Relaxed structures: SnSi3Ge4

In SnSi3Ge4, one Sn atom in 4 was replaced by In or Bi. All runs used one cell of 32 atoms, in which the atoms and the lattice relaxed.

SnSi3Ge4 (Fmm2), relaxed in r2SCAN+SOC:
{"group": "Fmm2", "cell": {"a": 8.05, "b": 16.071, "c": 11.342}, "sites": [["Ge", "4a", 0, 0, 0.1241], ["Ge", "4a", 0, 0, 0.6151], ["Ge", "8c", 0, 0.2379, 0.1185], ["Ge", "16e", 0.2349, 0.125, 0.3807], ["Si", "8b", 0.25, 0.25, 0], ["Si", "8c", 0, 0.1209, 0.2499], ["Si", "8d", 0.2486, 0, 0.5], ["Sn", "8c", 0, 0.1298, 0.7504]]}

SnSi3Ge4 (Fmm2), relaxed in HSE06:
{"group": "Fmm2", "cell": {"a": 8.047, "b": 16.088, "c": 11.366}, "sites": [["Ge", "4a", 0, 0, 0.124], ["Ge", "4a", 0, 0, 0.6154], ["Ge", "8c", 0, 0.2381, 0.1187], ["Ge", "16e", 0.235, 0.125, 0.3807], ["Si", "8b", 0.25, 0.25, 0.5], ["Si", "8c", 0, 0.121, 0.2498], ["Si", "8d", 0.2486, 0, 0.5], ["Sn", "8c", 0, 0.1297, 0.7504]]}

In substituting for Sn in SnSi3Ge4 (Fmm2), 1 in 4, relaxed in r2SCAN:
32
Lattice="7.9961 0 0 0 -8.0362 5.7091 0 -8.0366 -5.7097" pbc="T T T"
Ge 3.998 -8.014 -4.392
Ge 0 -8.037 -4.305
Sn 3.998 -10.104 -2.87
Si 0 -9.964 -2.854
Si 0 -6.091 -2.873
In 3.998 -5.945 -2.865
Ge 2.122 -14.064 -1.353
Ge 5.874 -14.064 -1.353
Ge 1.881 -10.037 -1.366
Ge 6.115 -10.037 -1.366
Ge 2.122 -2.023 -1.366
Ge 5.874 -2.023 -1.366
Ge 1.878 -6.028 -1.336
Ge 6.118 -6.028 -1.336
Si 2.012 -12.043 -0.008
Si 5.984 -12.043 -0.008
Si 1.981 -8.034 0.003
Si 6.015 -8.034 0.003
Si 1.993 -4.023 0.005
Si 6.003 -4.023 0.005
Si 2.02 -0.014 -0.01
Si 5.976 -0.014 -0.01
Ge 0 -12.251 1.335
Ge 0 -8.052 1.34
Ge 3.998 -11.873 1.355
Ge 3.998 -8.034 1.425
Ge 3.998 -4.21 1.36
Ge 0 -3.811 1.373
Si 3.998 -9.991 2.839
Sn 0 -10.145 2.859
Si 3.998 -6.089 2.852
Sn 0 -5.95 2.855

In substituting for Sn in SnSi3Ge4 (Fmm2), 1 in 4, relaxed in PBEsol:
32
Lattice="7.9829 0 0 0 -8.0255 5.6984 0 -8.0256 -5.6985" pbc="T T T"
Ge 3.991 -7.996 -4.377
Ge 0 -8.025 -4.3
Sn 3.991 -10.095 -2.866
Si 0 -6.086 -2.868
In 3.991 -5.929 -2.853
Si 0 -9.945 -2.848
Ge 1.877 -10.023 -1.362
Ge 6.106 -10.023 -1.362
Ge 2.122 -2.02 -1.362
Ge 5.861 -2.02 -1.362
Ge 2.12 -14.045 -1.348
Ge 5.863 -14.045 -1.348
Ge 1.875 -6.02 -1.335
Ge 6.108 -6.02 -1.335
Si 2.009 -12.026 -0.008
Si 5.974 -12.026 -0.008
Si 1.98 -8.023 0.003
Si 6.003 -8.023 0.003
Si 1.989 -4.018 0.005
Si 5.994 -4.018 0.005
Si 2.016 -0.015 -0.01
Si 5.967 -0.015 -0.01
Ge 0 -12.242 1.329
Ge 0 -8.044 1.341
Ge 3.991 -11.856 1.354
Ge 3.991 -8.023 1.419
Ge 3.991 -4.211 1.355
Ge 0 -3.798 1.368
Si 3.991 -9.974 2.832
Si 3.991 -6.084 2.846
Sn 0 -5.937 2.849
Sn 0 -10.139 2.855

In substituting for Sn in SnSi3Ge4 (Fmm2), 1 in 4, relaxed in r2SCAN+SOC:
32
Lattice="8.0027 0 0 0 -8.0331 5.7041 0 -8.0337 -5.7048" pbc="T T T"
Ge 4.001 -8.01 -4.389
Ge 0 -8.032 -4.3
Sn 4.001 -10.099 -2.866
Si 0 -9.961 -2.851
Si 0 -6.089 -2.864
In 4.001 -5.942 -2.859
Ge 2.123 -14.058 -1.353
Ge 5.88 -14.058 -1.353
Ge 1.883 -10.033 -1.366
Ge 6.12 -10.033 -1.366
Ge 2.123 -2.022 -1.365
Ge 5.879 -2.022 -1.365
Ge 1.884 -6.026 -1.34
Ge 6.119 -6.026 -1.34
Si 2.013 -12.039 -0.006
Si 5.99 -12.039 -0.006
Si 1.983 -8.029 0.003
Si 6.019 -8.029 0.003
Si 1.995 -4.023 0.005
Si 6.008 -4.023 0.005
Si 2.021 -0.014 -0.009
Si 5.981 -0.014 -0.009
Ge 0 -12.248 1.335
Ge 0 -8.049 1.336
Ge 4.001 -11.869 1.354
Ge 4.001 -8.031 1.422
Ge 4.001 -4.208 1.358
Ge 0 -3.81 1.37
Si 4.001 -9.988 2.838
Sn 0 -10.141 2.856
Si 4.001 -6.086 2.851
Sn 0 -5.948 2.853

Bi substituting for Sn in SnSi3Ge4 (Fmm2), 1 in 4, relaxed in r2SCAN:
32
Lattice="8.0981 0 0 0 -8.0377 5.6852 0 -8.0321 -5.6771" pbc="T T T"
Ge 4.049 -8.095 -4.421
Ge 0 -8.043 -4.284
Si 0 -6.092 -2.878
Sn 4.049 -10.135 -2.818
Si 0 -9.964 -2.83
Bi 4.049 -5.932 -2.788
Ge 2.15 -14.059 -1.36
Ge 5.948 -14.059 -1.36
Ge 1.897 -10.04 -1.357
Ge 6.201 -10.04 -1.357
Ge 2.152 -2.014 -1.356
Ge 5.946 -2.014 -1.356
Ge 1.768 -6.029 -1.288
Ge 6.331 -6.029 -1.288
Si 2.017 -12.054 -0.008
Si 6.081 -12.054 -0.008
Si 2 -8.051 0.02
Si 6.098 -8.051 0.02
Si 2.014 -4.006 0.017
Si 6.084 -4.006 0.017
Ge 0 -12.24 1.337
Ge 4.049 -11.778 1.275
Ge 0 -8.051 1.331
Ge 4.049 -4.223 1.339
Ge 4.049 -8.029 1.409
Ge 0 -3.814 1.36
Si 4.049 -6.092 2.845
Sn 0 -5.95 2.85
Sn 0 -10.138 2.871
Si 4.049 -9.969 2.85
Si 2.031 -8.033 5.671
Si 6.067 -8.033 5.671

Bi substituting for Sn in SnSi3Ge4 (Fmm2), 1 in 4, relaxed in PBEsol:
32
Lattice="8.0947 0 0 0 -8.0253 5.6683 0 -8.0205 -5.6615" pbc="T T T"
Ge 4.047 -8.085 -4.406
Ge 0 -8.034 -4.278
Si 0 -6.087 -2.877
Sn 4.047 -10.129 -2.808
Si 0 -9.948 -2.822
Bi 4.047 -5.917 -2.781
Ge 2.151 -14.038 -1.357
Ge 5.944 -14.038 -1.357
Ge 1.894 -10.027 -1.352
Ge 6.201 -10.027 -1.352
Ge 1.767 -6.02 -1.284
Ge 6.328 -6.02 -1.284
Ge 2.155 -2.009 -1.349
Ge 5.94 -2.009 -1.349
Si 2.015 -12.038 -0.007
Si 6.079 -12.038 -0.007
Si 2.003 -8.041 0.021
Si 6.092 -8.041 0.021
Si 2.015 -3.999 0.018
Si 6.08 -3.999 0.018
Ge 0 -12.224 1.329
Ge 4.047 -11.752 1.267
Ge 0 -8.038 1.326
Ge 4.047 -4.224 1.33
Ge 4.047 -8.016 1.399
Ge 0 -3.802 1.35
Si 4.047 -9.948 2.842
Si 4.047 -6.087 2.836
Sn 0 -5.935 2.841
Sn 0 -10.125 2.866
Si 2.028 -8.019 5.657
Si 6.067 -8.019 5.657

Bi substituting for Sn in SnSi3Ge4 (Fmm2), 1 in 4, relaxed in r2SCAN+SOC:
32
Lattice="8.0971 0 0 0 -8.0377 5.6846 0 -8.0318 -5.6762" pbc="T T T"
Ge 4.049 -8.097 -4.421
Ge 0 -8.043 -4.284
Si 0 -6.092 -2.879
Sn 4.049 -10.135 -2.817
Si 0 -9.964 -2.829
Bi 4.049 -5.933 -2.787
Ge 2.15 -14.058 -1.36
Ge 5.948 -14.058 -1.36
Ge 1.897 -10.04 -1.356
Ge 6.2 -10.04 -1.356
Ge 2.152 -2.014 -1.355
Ge 5.946 -2.014 -1.355
Ge 1.765 -6.029 -1.286
Ge 6.332 -6.029 -1.286
Si 2.017 -12.054 -0.008
Si 6.08 -12.054 -0.008
Si 2 -8.051 0.021
Si 6.097 -8.051 0.021
Si 2.014 -4.006 0.018
Si 6.083 -4.006 0.018
Ge 0 -12.239 1.337
Ge 4.049 -11.777 1.275
Ge 0 -8.051 1.331
Ge 4.049 -4.223 1.339
Ge 4.049 -8.029 1.409
Ge 0 -3.814 1.36
Si 4.049 -6.091 2.844
Sn 0 -5.95 2.85
Sn 0 -10.138 2.871
Si 4.049 -9.968 2.85
Si 2.03 -8.032 5.67
Si 6.067 -8.032 5.67

Bi substituting for Sn in SnSi3Ge4 (Fmm2), 1 in 4, relaxed in HSE06:
32
Lattice="8.062 0 0 0 -8.0596 5.6991 0 -8.0522 -5.6885" pbc="T T T"
Ge 4.031 -8.108 -4.42
Ge 0 -8.06 -4.296
Si 0 -6.105 -2.897
Sn 4.031 -10.158 -2.833
Si 0 -9.986 -2.839
Bi 4.031 -5.948 -2.781
Ge 2.135 -14.096 -1.36
Ge 5.927 -14.096 -1.36
Ge 1.894 -10.064 -1.355
Ge 6.168 -10.064 -1.355
Ge 2.143 -2.02 -1.354
Ge 5.919 -2.02 -1.354
Ge 1.738 -6.043 -1.279
Ge 6.324 -6.043 -1.279
Si 2.011 -12.084 -0.011
Si 6.051 -12.084 -0.011
Si 1.989 -8.07 0.02
Si 6.073 -8.07 0.02
Si 2.004 -4.017 0.016
Si 6.058 -4.017 0.016
Ge 0 -12.272 1.337
Ge 4.031 -11.819 1.287
Ge 0 -8.082 1.346
Ge 4.031 -4.23 1.347
Ge 4.031 -8.052 1.412
Ge 0 -3.824 1.371
Si 4.031 -9.996 2.848
Si 4.031 -6.109 2.845
Sn 0 -5.968 2.847
Sn 0 -10.175 2.879
Si 2.022 -8.055 5.682
Si 6.04 -8.055 5.682
